Relaxed structures: W2GeSi3

Films of W2GeSi3 with (010) faces were cut to different thicknesses. Each has the bulk's composition, and bare surfaces. Indices refer to the conventional cell of the ordered crystal (Amm2). On the tetragonal axes of the simpler crystal in which Si and Ge aren't told apart, (010) is of the type {110}. The in-plane lattice was held at the bulk's, and all atoms relaxed.

The (010) surface of W2GeSi3 (Amm2), 11.5 Å film, relaxed in PBE:
30
Lattice="7.9709 0 0 0 4.6071 0 0 0 22.2178" pbc="T T F"
Ge 6.732 0 6.187
Si 1.331 0 6.472
Si 2.699 2.304 6.535
Si 5.211 2.304 6.498
W 3.97 0 6.633
W 0.052 2.304 6.631
Si 5.318 0 8.746
Ge 2.645 0 8.808
W 7.949 0 8.813
Si 1.293 2.304 8.803
Si 6.65 2.304 8.757
W 4.006 2.304 8.874
Si 1.304 0 11.109
W 3.977 0 11.109
Ge 6.621 0 11.109
W 0.016 2.304 11.109
Si 2.654 2.304 11.109
Si 5.298 2.304 11.109
W 4.006 2.304 13.344
Ge 2.645 0 13.41
W 7.949 0 13.405
Si 1.293 2.304 13.415
Si 5.318 0 13.472
Si 6.65 2.304 13.461
W 3.97 0 15.585
W 0.052 2.304 15.587
Si 1.331 0 15.746
Si 2.699 2.304 15.683
Si 5.211 2.304 15.72
Ge 6.732 0 16.03
